Ta2Nb3As5 (C2/m)

Ta2Nb3As5 was built from Ta2Nb3N5 (C2/m; itself made from NbN by substitution) by replacing N by As.

The geometry is from r2SCAN (our DFT code, 500 eV cutoff) under symmetry constraints. Single-point runs followed with optB86b-vdW (VASP). Values from PBEsol (our DFT code) and the machine-learned potential MACE-MPA-0 follow a separate relaxation.

Computing times, on virtual CPUs of a shared Intel Xeon (Granite Rapids) server
Method | k-points | One run
r2SCAN (our DFT code) | 9×9×9 | 2.5 min on 6 CPUs
r2SCAN (VASP) | 9×9×9 | not given
PBEsol (our DFT code) | 9×9×9 | 2.5 min on 4 CPUs
optB86b-vdW (VASP) | 9×9×9 | not given
MACE-MPA-0 | n/a | under 1 s on 1 CPU
One run is the wall time to compute the 10-atom cell from scratch, at fixed geometry with those k-points, plus any analysis of its bands, orbitals and charges, which differs between methods.

The cell's proportions changed by 22% as it relaxed. A machine-learned potential finds that this structure, once disturbed, distorts and gains at least 148 meV per atom. The density of states is a broadened average over interpolated bands, and can be 20% or more from the value at the Fermi level itself.

The crystal is monoclinic (C2/m). Its primitive cell in fractional coordinates:
a, b, c = 3.429, 6.533, 9.293 Å; α, β, γ = 70.46°, 100.63°, 105.21°
As 0.3078 0.3977 0.2179
As 0.1443 0.8231 0.4655
As 0.8557 0.1769 0.5345
As 0.6922 0.6023 0.7821
As 0.5 0 0
Nb 0.5 0.5 0.5
Nb 0.0432 0.2815 0.805
Nb 0.9568 0.7185 0.195
Ta 0.3386 0.9446 0.7326
Ta 0.6614 0.0554 0.2674

At 0 K, MACE-MPA-0 finds it unstable, with imaginary vibration at the zone centre (down to 41i cm⁻¹).

Formation energy (eV/atom): r2SCAN gives −0.320, PBEsol gives −0.274, MACE-MPA-0 gives −0.292
Volume per atom (Å³): r2SCAN gives 18.82, PBEsol gives 18.33, MACE-MPA-0 gives 18.59
Bulk modulus (GPa): MACE-MPA-0 gives 136
Density of states at E_F (states/eV per atom): r2SCAN gives 0.54, PBEsol gives 0.60, optB86b-vdW gives 0.61

It has no band gap in r2SCAN, and the states at the Fermi level are mainly Nb d and Ta d.